Computed properties of BiAsFeAlO6 (R3)

BiAsFeAlO6 was built from Bi2FeAlO6 (R3; itself made from BiFeO3 by substitution) by replacing 50% of the Bi by As in an ordered pattern.

The geometry is from PBE (GPAW, 800 eV cutoff) under symmetry constraints. Single-point runs followed with the hybrid PBEsol0 (VASP) and LDA+U (VASP; U = 4.3 eV on Fe d). Values from the machine-learned potential PET-OMat-S follow a separate relaxation.

Computing times, on virtual CPUs of a shared server
Method | k-points | One run
PBE (GPAW) | 6×6×6 | 2.1 min on 8 CPUs
LDA+U (VASP) | 6×6×6 | not given
LAK (VASP) | 6×6×6 | not given
PBEsol0 (VASP) | 3×3×3 | not given
PET-OMat-S | n/a | under 1 s on 1 CPU
One run is the wall time to compute the 10-atom cell from scratch, at fixed geometry with those k-points, plus any analysis of its bands, orbitals and charges, which differs between methods.

A machine-learned potential finds that this structure, once disturbed, distorts and gains at least 26 meV per atom. Spin-orbit coupling is left out of the properties listed below, though the crystal holds Bi. The spins were started parallel, and another order may lie lower.

The crystal is trigonal, R3 (No. 146, hexagonal axes), with a = 5.560 Å, c = 14.321 Å. Its sites are O 9b (0.3433, 0.1979, 0.2210), 9b (0.0312, 0.4935, 0.0528); Al 3a (0, 0, 0.2734); Fe 3a (0, 0, 0.7892); As 3a (0, 0, 0.4676); Bi 3a (0, 0, 0.9942). Al has 6 O at 1.82 to 2.18 Å; Fe has 6 O at 2.02 to 2.11 Å; Bi has 3 O at 2.18 Å.

At 0 K, PET-OMat-S finds it unstable against strain.

Property | Method and value
Band gap (eV) | PBE gives 0.86, PBEsol0 gives 3.74, LDA+U gives 1.59
Formation energy (eV/atom) | PBE gives −1.524
Spin moment per atom (μB) | PBE gives 0.50, PBEsol0 gives 0.50, LDA+U gives 0.50
Volume per atom (Å³) | PBE gives 12.78, PET-OMat-S gives 12.66

In PBE the valence edge is mainly Fe d and O p; the conduction edge is mainly Fe d.